Relaxed structures: NaBC

In NaBC, every Na atom was replaced by Li, K or Cs. Each began in the structure of NaBC, and the atoms and the lattice relaxed within its symmetry.

NaBC (P-6m2), relaxed in PBEsol+D3(BJ) (VASP):
{"group": "P-6m2", "cell": {"a": 2.79, "c": 4.099}, "sites": [["B", "1b", 0, 0, 0.5], ["C", "1d", "1/3", "2/3", 0.5], ["Na", "1e", "2/3", "1/3", 0]]}

NaBC (P-6m2), relaxed in mBEEF (VASP):
{"group": "P-6m2", "cell": {"a": 2.8, "c": 4.145}, "sites": [["B", "1b", 0, 0, 0.5], ["C", "1d", "1/3", "2/3", 0.5], ["Na", "1e", "2/3", "1/3", 0]]}

NaBC (P-6m2), relaxed in LDA (SIESTA):
{"group": "P-6m2", "cell": {"a": 2.801, "c": 4.072}, "sites": [["B", "1b", 0, 0, 0.5], ["C", "1d", "1/3", "2/3", 0.5], ["Na", "1e", "2/3", "1/3", 0]]}

LiBC (P-6m2), relaxed in PBEsol+D3(BJ) (VASP):
{"group": "P-6m2", "cell": {"a": 2.723, "c": 3.444}, "sites": [["B", "1b", 0, 0, 0.5], ["C", "1d", "1/3", "2/3", 0.5], ["Li", "1e", "2/3", "1/3", 0]]}

LiBC (P-6m2), relaxed in mBEEF (VASP):
{"group": "P-6m2", "cell": {"a": 2.73, "c": 3.508}, "sites": [["B", "1b", 0, 0, 0.5], ["C", "1d", "1/3", "2/3", 0.5], ["Li", "1e", "2/3", "1/3", 0]]}

LiBC (P-6m2), relaxed in LDA (SIESTA):
{"group": "P-6m2", "cell": {"a": 2.741, "c": 3.458}, "sites": [["B", "1b", 0, 0, 0.5], ["C", "1d", "1/3", "2/3", 0.5], ["Li", "1e", "2/3", "1/3", 0]]}

KBC (P-6m2), relaxed in PBEsol+D3(BJ) (VASP):
{"group": "P-6m2", "cell": {"a": 2.83, "c": 4.787}, "sites": [["B", "1b", 0, 0, 0.5], ["C", "1d", "1/3", "2/3", 0.5], ["K", "1e", "2/3", "1/3", 0]]}

KBC (P-6m2), relaxed in r2SCAN (VASP):
{"group": "P-6m2", "cell": {"a": 2.857, "c": 4.907}, "sites": [["B", "1b", 0, 0, 0.5], ["C", "1d", "1/3", "2/3", 0.5], ["K", "1e", "2/3", "1/3", 0]]}

KBC (P-6m2), relaxed in mBEEF (VASP):
{"group": "P-6m2", "cell": {"a": 2.865, "c": 4.94}, "sites": [["B", "1b", 0, 0, 0.5], ["C", "1d", "1/3", "2/3", 0.5], ["K", "1e", "2/3", "1/3", 0]]}

KBC (P-6m2), relaxed in HSE06 (VASP):
{"group": "P-6m2", "cell": {"a": 2.853, "c": 4.909}, "sites": [["B", "1b", 0, 0, 0.5], ["C", "1d", "1/3", "2/3", 0.5], ["K", "1e", "2/3", "1/3", 0]]}

KBC (P-6m2), relaxed in LDA (SIESTA):
{"group": "P-6m2", "cell": {"a": 2.84, "c": 4.795}, "sites": [["B", "1b", 0, 0, 0.5], ["C", "1d", "1/3", "2/3", 0.5], ["K", "1e", "2/3", "1/3", 0]]}

CsBC (P-6m2), unstable to distortion according to a learned potential, relaxed in PBEsol+D3(BJ) (VASP):
{"group": "P-6m2", "cell": {"a": 3.021, "c": 5.404}, "sites": [["B", "1b", 0, 0, 0.5], ["C", "1d", "1/3", "2/3", 0.5], ["Cs", "1e", "2/3", "1/3", 0]]}

CsBC (P-6m2), unstable to distortion according to a learned potential, relaxed in mBEEF (VASP):
{"group": "P-6m2", "cell": {"a": 3.063, "c": 5.584}, "sites": [["B", "1b", 0, 0, 0.5], ["C", "1d", "1/3", "2/3", 0.5], ["Cs", "1e", "2/3", "1/3", 0]]}

CsBC (P-6m2), unstable to distortion according to a learned potential, relaxed in HSE06 (VASP):
{"group": "P-6m2", "cell": {"a": 3.046, "c": 5.531}, "sites": [["B", "1b", 0, 0, 0.5], ["C", "1d", "1/3", "2/3", 0.5], ["Cs", "1e", "2/3", "1/3", 0]]}

CsBC (P-6m2), unstable to distortion according to a learned potential, relaxed in LDA (SIESTA):
{"group": "P-6m2", "cell": {"a": 3.023, "c": 5.399}, "sites": [["B", "1b", 0, 0, 0.5], ["C", "1d", "1/3", "2/3", 0.5], ["Cs", "1e", "2/3", "1/3", 0]]}
